Relaxed structures: BaTiO3

One point defect at a time was put into BaTiO3: Ba vacancy; Ti-on-Ba antisite. The perfect cell has 40 atoms. Its lattice was held, and the atoms relaxed.

A neutral Ba vacancy in BaTiO3 (P4mm), 40-atom cell, spin-polarized, relaxed in PBE:
{"group": "I4mm", "cell": {"a": 11.272, "c": 8.406}, "sites": [["Ba", "2a", 0, 0, 0.4557], ["Ba", "4b", 0, 0.5, 0.4572], ["Ba", "8c", 0.2473, 0.2473, 0.9558], ["O", "8c", 0.127, 0.127, 0.7153], ["O", "8c", 0.1272, 0.1272, 0.2228], ["O", "8d", 0, 0.2495, 0.4838], ["O", "8d", 0, 0.2542, 0.9784], ["O", "16e", 0.1245, 0.3745, 0.22], ["Ti", "8d", 0, 0.2454, 0.1896], ["Ti", "8d", 0, 0.2463, 0.6983]]}

A neutral Ti-on-Ba antisite in BaTiO3 (P4mm), 40-atom cell, spin-polarized, relaxed in PBE:
{"group": "I4mm", "cell": {"a": 11.272, "c": 8.406}, "sites": [["Ba", "2a", 0, 0, 0.4394], ["Ba", "4b", 0, 0.5, 0.456], ["Ba", "8c", 0.2481, 0.2481, 0.9575], ["O", "8c", 0.1161, 0.1161, 0.7382], ["O", "8c", 0.1266, 0.1266, 0.2239], ["O", "8d", 0, 0.2481, 0.4852], ["O", "8d", 0, 0.2529, 0.9806], ["O", "16e", 0.125, 0.3724, 0.7218], ["Ti", "2a", 0, 0, 0.8173], ["Ti", "8d", 0, 0.2424, 0.1933], ["Ti", "8d", 0, 0.2597, 0.7005]]}
